Relaxed structures: TiMo3S2Se4Te2

In TiMo3S2Se4Te2, every Mo atom was replaced by V or Sn. Each began in the structure of TiMo3S2Se4Te2, and the atoms and the lattice relaxed within its symmetry.

TiMo3S2Se4Te2 (P3m1), spin-polarized, relaxed in r2SCAN+D3(BJ) (VASP):
{"group": "P3m1", "cell": {"a": 3.31, "c": 26.607}, "sites": [["Mo", "1a", 0, 0, 0.4913], ["Mo", "1b", "1/3", "2/3", 0.2553], ["Mo", "1b", "1/3", "2/3", 0.7355], ["S", "1a", 0, 0, 0.1985], ["S", "1a", 0, 0, 0.3121], ["Se", "1a", 0, 0, 0.6733], ["Se", "1a", 0, 0, 0.7977], ["Se", "1b", "1/3", "2/3", 0.4291], ["Se", "1b", "1/3", "2/3", 0.5535], ["Te", "1b", "1/3", "2/3", 0.0752], ["Te", "1b", "1/3", "2/3", 0.9241], ["Ti", "1a", 0, 0, 0.9996]]}

TiV3S2Se4Te2 (P3m1), spin-polarized, relaxed in rev-vdW-DF2 (VASP):
{"group": "P3m1", "cell": {"a": 3.319, "c": 25.841}, "sites": [["S", "1a", 0, 0, 0.2002], ["S", "1a", 0, 0, 0.3115], ["Se", "1a", 0, 0, 0.6726], ["Se", "1a", 0, 0, 0.796], ["Se", "1b", "1/3", "2/3", 0.4281], ["Se", "1b", "1/3", "2/3", 0.5515], ["Te", "1b", "1/3", "2/3", 0.0796], ["Te", "1b", "1/3", "2/3", 0.924], ["Ti", "1a", 0, 0, 0.0017], ["V", "1a", 0, 0, 0.4897], ["V", "1b", "1/3", "2/3", 0.2562], ["V", "1b", "1/3", "2/3", 0.7341]]}

TiSn3S2Se4Te2 (P3m1), unstable to distortion according to a learned potential, relaxed in rev-vdW-DF2 (VASP):
{"group": "P3m1", "cell": {"a": 3.786, "c": 23.82}, "sites": [["S", "1a", 0, 0, 0.1831], ["S", "1a", 0, 0, 0.3199], ["Se", "1a", 0, 0, 0.6626], ["Se", "1a", 0, 0, 0.8106], ["Se", "1b", "1/3", "2/3", 0.4215], ["Se", "1b", "1/3", "2/3", 0.5687], ["Sn", "1a", 0, 0, 0.4934], ["Sn", "1b", "1/3", "2/3", 0.2518], ["Sn", "1b", "1/3", "2/3", 0.7375], ["Te", "1b", "1/3", "2/3", 0.071], ["Te", "1b", "1/3", "2/3", 0.9262], ["Ti", "1a", 0, 0, 0.9988]]}

TiSn3S2Se4Te2 (P3m1), held on the lattice of TiMo3S2Se4Te2, relaxed in r2SCAN+D3(BJ) (VASP):
{"group": "P3m1", "cell": {"a": 3.31, "c": 26.607}, "sites": [["S", "1a", 0, 0, 0.1883], ["S", "1a", 0, 0, 0.3116], ["Se", "1a", 0, 0, 0.6683], ["Se", "1a", 0, 0, 0.8122], ["Se", "1b", "1/3", "2/3", 0.4175], ["Se", "1b", "1/3", "2/3", 0.5612], ["Sn", "1a", 0, 0, 0.4891], ["Sn", "1b", "1/3", "2/3", 0.2502], ["Sn", "1b", "1/3", "2/3", 0.7401], ["Te", "1b", "1/3", "2/3", 0.0759], ["Te", "1b", "1/3", "2/3", 0.9284], ["Ti", "1a", 0, 0, 0.0022]]}

TiSn3S2Se4Te2 (P3m1), held on the lattice of TiMo3S2Se4Te2, relaxed in rev-vdW-DF2 (VASP):
{"group": "P3m1", "cell": {"a": 3.302, "c": 26.683}, "sites": [["S", "1a", 0, 0, 0.1857], ["S", "1a", 0, 0, 0.3116], ["Se", "1a", 0, 0, 0.6612], ["Se", "1a", 0, 0, 0.8173], ["Se", "1b", "1/3", "2/3", 0.4105], ["Se", "1b", "1/3", "2/3", 0.5672], ["Sn", "1a", 0, 0, 0.4879], ["Sn", "1b", "1/3", "2/3", 0.2488], ["Sn", "1b", "1/3", "2/3", 0.7399], ["Te", "1b", "1/3", "2/3", 0.0797], ["Te", "1b", "1/3", "2/3", 0.9302], ["Ti", "1a", 0, 0, 0.005]]}
